Sr2LuAsO6 (C2/m)

Sr2LuAsO6 was modelled from Ca2LuSbO6 (C2/m) by replacing Ca by Sr, then replacing Sb by As.

The geometry is from r2SCAN (VASP, 520 eV cutoff) under symmetry constraints. Single-point runs followed with the hybrid HSE06 (VASP). Values from PBEsol (VASP) and the machine-learned potential MACE-MPA-0 follow a separate relaxation.

Computing times, on virtual CPUs of a shared AMD EPYC server
Method | k-points | One run
r2SCAN (VASP) | 5×5×5 | 3.4 min on 2 CPUs
PBEsol (VASP) | 5×5×5 | 2.5 min on 1 CPU
revTPSS (VASP) | 5×5×5 | 11 min on 2 CPUs
HSEsol (VASP) | 3×3×3 | 3.5 min on 16 CPUs
HSE06 (VASP) | 3×3×3 | 3.9 min on 16 CPUs
HSE06+BSE (VASP) | 5×5×5 | 15 min on 16 CPUs
MACE-MPA-0 | n/a | under 1 s on 1 CPU
One run is the wall time to compute the 10-atom cell from scratch, at fixed geometry with those k-points, plus any analysis of its bands, orbitals and charges, which differs between methods. The time of a method with +BSE in its name includes its semilocal bands and screening, but not the run whose gap it borrows.

data_Sr2LuAsO6
_symmetry_space_group_name_H-M 'C2/m'
_symmetry_Int_Tables_number 12
_cell_length_a 9.75
_cell_length_b 5.629
_cell_length_c 5.663
_cell_angle_alpha 90
_cell_angle_beta 125.32
_cell_angle_gamma 90
loop_
_atom_site_label
_atom_site_fract_x
_atom_site_fract_y
_atom_site_fract_z
O1 0.2708 0 0.2263
O2 0.0231 0.2692 0.2946
Sr1 0.2489 0 0.7469
As1 0 0.5 0.5
Lu1 0 0 0

Property | r2SCAN | HSE06 | PBEsol | MACE-MPA-0
Band gap (eV) | 4.39 | 5.52 | 3.57 | n/a
Formation energy (eV/atom) | −2.900 | n/a | −2.729 | −2.810
Volume per atom (Å³) | 12.68 | n/a | 12.60 | 12.88
Mean static permittivity | n/a | n/a | 20.2 | n/a
Bulk modulus (GPa) | 167 | n/a | 160 | 146
Harmonic-mean electron mass (m_e) | 0.411 | n/a | 0.401 | n/a
Mean electronic permittivity | n/a | n/a | 4.26 | n/a
Shear modulus (GPa) | 52 | n/a | 55 | 56

In r2SCAN the gap is direct; the valence edge is mainly O p; the conduction edge is mainly As s, O p and O s. HLE16 in the program VASP disagrees on the harmonic-mean electron mass, giving 0.593 m_e.

At 0 K, PBEsol finds no imaginary vibration at the zone centre, though MACE-MPA-0 finds a vibration that is very soft or unstable.